Relaxed structures: Zr2Nb3C2N3

Biaxial strain was applied to Zr2Nb3C2N3 in the (11-20) plane. Positive strain is tensile. The atoms and the rest of the lattice relaxed, so that the only stress is the imposed one.

Zr2Nb3C2N3 (R3m), relaxed in PBEsol (VASP):
{"group": "R3m", "cell": {"a": 3.172, "c": 38.75}, "sites": [["C", "3a", 0, 0, 0.0003], ["C", "3a", 0, 0, 0.1986], ["N", "3a", 0, 0, 0.3991], ["N", "3a", 0, 0, 0.602], ["N", "3a", 0, 0, 0.7997], ["Nb", "3a", 0, 0, 0.3026], ["Nb", "3a", 0, 0, 0.5001], ["Nb", "3a", 0, 0, 0.6981], ["Zr", "3a", 0, 0, 0.0999], ["Zr", "3a", 0, 0, 0.8995]]}

Zr2Nb3C2N3 (R3m), -2% biaxial strain in the (11-20) plane, relaxed in r2SCAN (VASP):
{"group": "Cm", "cell": {"a": 5.433, "b": 3.244, "c": 12.865, "beta": 98.09}, "sites": [["C", "2a", 0.3015, 0.5, 0.4036], ["C", "2a", 0.4994, 0.5, 0.999], ["N", "2a", 0.0996, 0.5, 0.8011], ["N", "2a", 0.2012, 0, 0.6024], ["N", "2a", 0.3986, 0, 0.1945], ["Nb", "2a", 0.1953, 0.5, 0.091], ["Nb", "2a", 0.3035, 0, 0.907], ["Nb", "2a", 0.4994, 0, 0.4997], ["Zr", "2a", 0.1026, 0, 0.302], ["Zr", "2a", 0.3989, 0.5, 0.6997]]}

Zr2Nb3C2N3 (R3m), -2% biaxial strain in the (11-20) plane, relaxed in PBEsol (VASP):
{"group": "Cm", "cell": {"a": 5.384, "b": 3.216, "c": 12.785, "beta": 98.07}, "sites": [["C", "2a", 0.3017, 0.5, 0.4041], ["C", "2a", 0.4994, 0.5, 0.999], ["N", "2a", 0.1003, 0.5, 0.8025], ["N", "2a", 0.2005, 0, 0.6008], ["N", "2a", 0.3983, 0, 0.1941], ["Nb", "2a", 0.1961, 0.5, 0.0925], ["Nb", "2a", 0.3026, 0, 0.9053], ["Nb", "2a", 0.4996, 0, 0.5003], ["Zr", "2a", 0.1019, 0, 0.3011], ["Zr", "2a", 0.3995, 0.5, 0.7002]]}

Zr2Nb3C2N3 (R3m), -1% biaxial strain in the (11-20) plane, relaxed in r2SCAN (VASP):
{"group": "Cm", "cell": {"a": 5.488, "b": 3.222, "c": 12.996, "beta": 98.09}, "sites": [["C", "2a", 0.3014, 0.5, 0.4037], ["C", "2a", 0.4995, 0.5, 0.999], ["N", "2a", 0.0999, 0.5, 0.801], ["N", "2a", 0.201, 0, 0.6024], ["N", "2a", 0.3984, 0, 0.1945], ["Nb", "2a", 0.1959, 0.5, 0.0908], ["Nb", "2a", 0.3031, 0, 0.9074], ["Nb", "2a", 0.4996, 0, 0.4994], ["Zr", "2a", 0.1018, 0, 0.3021], ["Zr", "2a", 0.3994, 0.5, 0.6998]]}

Zr2Nb3C2N3 (R3m), -1% biaxial strain in the (11-20) plane, relaxed in PBEsol (VASP):
{"group": "Cm", "cell": {"a": 5.439, "b": 3.194, "c": 12.915, "beta": 98.07}, "sites": [["C", "2a", 0.3015, 0.5, 0.4041], ["C", "2a", 0.4995, 0.5, 0.999], ["N", "2a", 0.1006, 0.5, 0.8026], ["N", "2a", 0.2004, 0, 0.6008], ["N", "2a", 0.3982, 0, 0.194], ["Nb", "2a", 0.1967, 0.5, 0.0923], ["Nb", "2a", 0.3023, 0, 0.9055], ["Nb", "2a", 0.4997, 0, 0.5], ["Zr", "2a", 0.1013, 0, 0.3013], ["Zr", "2a", 0.3998, 0.5, 0.7003]]}

Zr2Nb3C2N3 (R3m), +1% biaxial strain in the (11-20) plane, relaxed in r2SCAN (VASP):
{"group": "Cm", "cell": {"a": 5.599, "b": 3.181, "c": 13.258, "beta": 98.09}, "sites": [["C", "2a", 0.0002, 0, 0.0009], ["C", "2a", 0.199, 0, 0.5963], ["N", "2a", 0.1023, 0.5, 0.8056], ["N", "2a", 0.2994, 0.5, 0.3975], ["N", "2a", 0.3991, 0, 0.1992], ["Nb", "2a", 0.0001, 0.5, 0.5014], ["Nb", "2a", 0.1981, 0.5, 0.0918], ["Nb", "2a", 0.3021, 0, 0.9096], ["Zr", "2a", 0.0994, 0, 0.3], ["Zr", "2a", 0.4003, 0.5, 0.6976]]}

Zr2Nb3C2N3 (R3m), +1% biaxial strain in the (11-20) plane, relaxed in PBEsol (VASP):
{"group": "Cm", "cell": {"a": 5.549, "b": 3.152, "c": 13.176, "beta": 98.07}, "sites": [["C", "2a", 0.0001, 0, 0.001], ["C", "2a", 0.1988, 0, 0.5958], ["N", "2a", 0.1023, 0.5, 0.8061], ["N", "2a", 0.2999, 0.5, 0.3992], ["N", "2a", 0.3988, 0, 0.1973], ["Nb", "2a", 0.1985, 0.5, 0.0938], ["Nb", "2a", 0.3018, 0, 0.9081], ["Nb", "2a", 0.4998, 0, 0.5006], ["Zr", "2a", 0.0996, 0, 0.2996], ["Zr", "2a", 0.4004, 0.5, 0.6984]]}

Zr2Nb3C2N3 (R3m), +2% biaxial strain in the (11-20) plane, relaxed in r2SCAN (VASP):
{"group": "Cm", "cell": {"a": 5.655, "b": 3.162, "c": 13.39, "beta": 98.09}, "sites": [["C", "2a", 0.1992, 0, 0.5963], ["C", "2a", 0.5, 0.5, 0.0009], ["N", "2a", 0.1028, 0.5, 0.8057], ["N", "2a", 0.2996, 0.5, 0.3974], ["N", "2a", 0.3985, 0, 0.1993], ["Nb", "2a", 0.1988, 0.5, 0.0914], ["Nb", "2a", 0.3009, 0, 0.9098], ["Nb", "2a", 0.4999, 0, 0.5018], ["Zr", "2a", 0.0988, 0, 0.3], ["Zr", "2a", 0.4015, 0.5, 0.6974]]}

Zr2Nb3C2N3 (R3m), +2% biaxial strain in the (11-20) plane, relaxed in PBEsol (VASP):
{"group": "Cm", "cell": {"a": 5.604, "b": 3.133, "c": 13.307, "beta": 98.07}, "sites": [["C", "2a", 0.1991, 0, 0.5958], ["C", "2a", 0.4999, 0.5, 0.001], ["N", "2a", 0.1026, 0.5, 0.8062], ["N", "2a", 0.3001, 0.5, 0.3992], ["N", "2a", 0.3984, 0, 0.1973], ["Nb", "2a", 0.1989, 0.5, 0.0935], ["Nb", "2a", 0.3009, 0, 0.9083], ["Nb", "2a", 0.4995, 0, 0.5009], ["Zr", "2a", 0.0993, 0, 0.2995], ["Zr", "2a", 0.4014, 0.5, 0.6983]]}

Zr2Nb3C2N3 (R3m), +2% biaxial strain in the (11-20) plane, other dimensions held, relaxed in r2SCAN (VASP):
{"group": "Cm", "cell": {"a": 5.655, "b": 3.201, "c": 13.39, "beta": 98.09}, "sites": [["C", "2a", 0.0002, 0, 0.001], ["C", "2a", 0.1991, 0, 0.5964], ["N", "2a", 0.1025, 0.5, 0.8056], ["N", "2a", 0.2992, 0.5, 0.3968], ["N", "2a", 0.3991, 0, 0.2], ["Nb", "2a", 0.0002, 0.5, 0.5018], ["Nb", "2a", 0.1982, 0.5, 0.0908], ["Nb", "2a", 0.3018, 0, 0.9101], ["Zr", "2a", 0.0992, 0, 0.3002], ["Zr", "2a", 0.4007, 0.5, 0.6972]]}

Zr2Nb3C2N3 (R3m), +2% biaxial strain in the (11-20) plane, other dimensions held, relaxed in PBEsol (VASP):
{"group": "Cm", "cell": {"a": 5.604, "b": 3.172, "c": 13.307, "beta": 98.07}, "sites": [["C", "2a", 0.0001, 0, 0.001], ["C", "2a", 0.1989, 0, 0.5958], ["N", "2a", 0.1024, 0.5, 0.8062], ["N", "2a", 0.2999, 0.5, 0.3989], ["N", "2a", 0.3987, 0, 0.1976], ["Nb", "2a", 0.1984, 0.5, 0.0932], ["Nb", "2a", 0.3016, 0, 0.9086], ["Nb", "2a", 0.4999, 0, 0.5009], ["Zr", "2a", 0.0995, 0, 0.2997], ["Zr", "2a", 0.4007, 0.5, 0.6981]]}
